Computed properties of WSiC2 (Pmn21)

The starting structure is that of SiC (F-43m), with 1/2 of the Si replaced by W in one ordered arrangement.

The geometry is from PBEsol (Quantum ESPRESSO, 50 Ry cutoff) under symmetry constraints. Values from the machine-learned potential MACE-MPA-0 follow a separate relaxation.

Computing times, on virtual CPUs of a shared server
Method | k-points | One run
PBEsol (Quantum ESPRESSO) | 13×6×9 | 2 min on 8 CPUs
r2SCAN (VASP) | 13×6×9 | not given
MACE-MPA-0 | n/a | under 1 s on 1 CPU
One run is the wall time to compute the 8-atom cell from scratch, at fixed geometry with those k-points, plus any analysis of its bands, orbitals and charges, which differs between methods.

The density of states is a broadened average over interpolated bands, and can be 20% or more from the value at the Fermi level itself. The formation energy's elemental references include diamond-cubic C.

The crystal is orthorhombic (Pmn21). Its primitive cell in POSCAR format:
WSiC2
1.0
3.0816 0 0
0 6.6299 0
0 0 4.4871
C Si W
4 2 2
Direct
0 0.8287 0.9988
0.5 0.1713 0.4988
0 0.3837 0.9982
0.5 0.6163 0.4982
0.5 0.3918 0.2355
0 0.6082 0.7355
0.5 0.8922 0.2675
0 0.1078 0.7675

At 0 K, MACE-MPA-0 finds no imaginary vibration in a supercell of 32 atoms. In PBEsol it is unstable against its elements.

Property | Method and value
Formation energy (eV/atom) | PBEsol gives 0.337, MACE-MPA-0 gives 0.160
Volume per atom (Å³) | PBEsol gives 11.46, MACE-MPA-0 gives 11.49
Bulk modulus (GPa) | MACE-MPA-0 gives 182
Density of states at E_F (states/eV per atom) | PBEsol gives 0.47

It has no band gap in PBEsol.